Relaxed structures: PbSnNCl

In PbSnNCl, every Pb atom was replaced by Ca, Sr or Ba. Each began in the structure of PbSnNCl, and the atoms and the lattice relaxed within its symmetry.

CaSnNCl (R3m), held on the lattice of PbSnNCl, relaxed in PBEsol (VASP):
{"group": "R3m", "cell": {"a": 3.591, "c": 22.509}, "sites": [["Ca", "3a", 0, 0, 0.0158], ["Cl", "3a", 0, 0, 0.2735], ["N", "3a", 0, 0, 0.7442], ["Sn", "3a", 0, 0, 0.4664]]}
